Relaxed structures: CoPt5

Films of CoPt5 were cut with (010) or (100) faces. Each has the bulk's composition, and bare surfaces. The in-plane lattice was held at the bulk's, and all atoms relaxed.

CoPt5 (Cmmm), spin-polarized, relaxed in r2SCAN:
{"group": "Cmmm", "cell": {"a": 3.877, "b": 11.708, "c": 3.905}, "sites": [["Co", "2a", 0, 0, 0], ["Pt", "2c", 0, 0.5, 0.5], ["Pt", "4i", 0, 0.34, 0], ["Pt", "4j", 0, 0.1652, 0.5]]}

The (010) surface of CoPt5 (Cmmm), 11.6 Å film, spin-polarized, relaxed in r2SCAN:
12
Lattice="3.9055 0 0 0 3.8771 0 0 0 22.6098" pbc="T T F"
Pt 0 0 6.537
Pt 1.953 1.939 6.509
Co 0 1.939 8.33
Pt 1.953 0 8.379
Pt 0 0 10.241
Pt 1.953 1.939 10.312
Pt 1.953 0 12.298
Pt 0 1.939 12.369
Pt 1.953 1.939 14.231
Co 0 0 14.28
Pt 1.953 0 16.101
Pt 0 1.939 16.073

The (010) surface of CoPt5 (Cmmm), 11.6 Å film, spin-polarized, relaxed in PBEsol:
12
Lattice="3.8682 0 0 0 3.8525 0 0 0 22.6098" pbc="T T F"
Pt 0 0 6.58
Pt 1.934 1.926 6.564
Pt 1.934 0 8.401
Co 0 1.926 8.382
Pt 0 0 10.264
Pt 1.934 1.926 10.308
Pt 1.934 0 12.302
Pt 0 1.926 12.346
Co 0 0 14.228
Pt 1.934 1.926 14.209
Pt 1.934 0 16.046
Pt 0 1.926 16.03

The (100) surface of CoPt5 (Cmmm), 7.7 Å film, spin-polarized, relaxed in r2SCAN:
24
Lattice="11.7073 0 0 0 3.9055 0 0 0 18.7776" pbc="T T F"
Pt 1.91 0 6.531
Pt 9.798 0 6.531
Pt 0 1.953 6.54
Co 5.854 0 6.565
Pt 3.939 1.953 6.553
Pt 7.769 1.953 6.553
Co 0 0 8.336
Pt 3.984 0 8.448
Pt 7.723 0 8.448
Pt 1.937 1.953 8.42
Pt 9.77 1.953 8.42
Pt 5.854 1.953 8.463
Pt 1.87 0 10.329
Pt 9.838 0 10.329
Pt 0 1.953 10.315
Co 5.854 0 10.442
Pt 3.917 1.953 10.357
Pt 7.791 1.953 10.357
Co 0 0 12.213
Pt 3.944 0 12.247
Pt 7.763 0 12.247
Pt 1.915 1.953 12.224
Pt 5.854 1.953 12.238
Pt 9.792 1.953 12.224

The (100) surface of CoPt5 (Cmmm), 7.7 Å film, spin-polarized, relaxed in PBEsol:
24
Lattice="11.5996 0 0 0 3.8682 0 0 0 18.7776" pbc="T T F"
Pt 1.898 0 6.546
Pt 9.702 0 6.546
Co 5.8 0 6.634
Pt 0 1.934 6.559
Pt 3.893 1.934 6.554
Pt 7.707 1.934 6.554
Co 0 0 8.353
Pt 3.937 0 8.443
Pt 7.662 0 8.443
Pt 1.898 1.934 8.433
Pt 5.8 1.934 8.423
Pt 9.701 1.934 8.433
Pt 1.863 0 10.335
Pt 9.737 0 10.335
Pt 3.902 1.934 10.345
Pt 7.698 1.934 10.345
Co 5.8 0 10.425
Pt 0 1.934 10.355
Co 0 0 12.143
Pt 3.902 0 12.231
Pt 7.698 0 12.231
Pt 1.907 1.934 12.224
Pt 5.8 1.934 12.219
Pt 9.693 1.934 12.224
